Crystal record: Ag4AuSnSb2 (P-4m2)

Ag4AuSnSb2 was derived from Ag4InSnSb2 (P-4m2; itself made from Ag3In by substitution) by replacing In by Au.

How was it computed?
VASP relaxed the cell in PBEsol, with PBE PAW potentials (Ag, Sn_d, Sb, Au), a 450 eV cutoff, Gaussian smearing of 0.1 eV. That geometry also served for the hybrid HSE06 (VASP). A copy was also relaxed with the machine-learned potential PET-MAD-S 1.6 and r2SCAN (VASP).

Computing times, on virtual CPUs of a shared Intel Xeon server
Method | k-points | One run
PBEsol (VASP) | 9×9×4 | 2.6 min on 1 CPU
r2SCAN (VASP) | 9×9×4 | 2.6 min on 2 CPUs
rMS-RPBEl (VASP) | 9×9×4 | 4.6 min on 1 CPU
HSE06 (VASP) | 8×8×4 | 18 min on 16 CPUs
HSEsol (VASP) | 8×8×4 | 22 min on 16 CPUs
PET-MAD-S 1.6 | n/a | under 1 s on 1 CPU
One run is the wall time to compute the 8-atom cell from scratch, at fixed geometry with those k-points, plus any analysis of its bands, orbitals and charges, which differs between methods. HSE06 (VASP) takes its exact exchange from every second k-point along each axis. HSEsol (VASP) takes its exact exchange from every second k-point along each axis.

HSE06 tends to make a metal's bands too wide and its moments too large, so a GGA is often nearer to measurement. The density of states is a broadened average over interpolated bands, and can be 20% or more from the value at the Fermi level itself.

Where are the atoms?
data_Ag4AuSnSb2
_symmetry_space_group_name_H-M 'P-4m2'
_symmetry_Int_Tables_number 115
_cell_length_a 4.248
_cell_length_b 4.248
_cell_length_c 8.831
_cell_angle_alpha 90
_cell_angle_beta 90
_cell_angle_gamma 90
loop_
_atom_site_label
_atom_site_fract_x
_atom_site_fract_y
_atom_site_fract_z
Ag1 0 0.5 0.2474
Ag2 0.5 0.5 0
Ag3 0.5 0.5 0.5
Au1 0 0 0
Sn1 0 0 0.5
Sb1 0.5 0 0.2243

What does the calculation predict?
Formation energy (eV/atom): PBEsol gives 0.038, PET-MAD-S 1.6 gives 0.116, r2SCAN gives 0.104
Volume per atom (Å³): PBEsol gives 19.92, PET-MAD-S 1.6 gives 20.66, r2SCAN gives 20.72
Density of states at E_F (states/eV per atom): PBEsol gives 0.32, HSE06 gives 0.25, r2SCAN gives 0.31

It has no band gap in PBEsol. It has none in HSE06 or HSEsol either.

What is known of its stability?
At 0 K, PET-MAD-S 1.6 finds almost no stiffness against one strain. In PBEsol it is unstable against its elements.